Relaxed structures: NiPd

Shear strain was applied to NiPd between [100] and [001]. The strain is the decrease of the right angle between them, in hundredths of a radian. Indices refer to the conventional cell of the ordered crystal (P4/mmm). On the cubic axes of the simpler crystal in which Pd and Ni aren't told apart, [001] is of the type <100> and [100] is of the type <110>. Only the atoms relaxed in the strained cells.

NiPd (P4/mmm), +1.2% shear strain between [100] and [001], spin-polarized, relaxed in PBE (VASP):
{"group": "P2/m", "cell": {"a": 2.708, "b": 2.708, "c": 3.609, "beta": 90.69}, "sites": [["Ni", "1h", 0.5, 0.5, 0.5], ["Pd", "1a", 0, 0, 0]]}

NiPd (P4/mmm), +2.4% shear strain between [100] and [001], spin-polarized, relaxed in PBE (VASP):
{"group": "P2/m", "cell": {"a": 2.709, "b": 2.708, "c": 3.609, "beta": 91.38}, "sites": [["Ni", "1h", 0.5, 0.5, 0.5], ["Pd", "1a", 0, 0, 0]]}

NiPd (P4/mmm), +3.6% shear strain between [100] and [001], spin-polarized, relaxed in PBE (VASP):
{"group": "P2/m", "cell": {"a": 2.709, "b": 2.708, "c": 3.61, "beta": 92.06}, "sites": [["Ni", "1h", 0.5, 0.5, 0.5], ["Pd", "1a", 0, 0, 0]]}
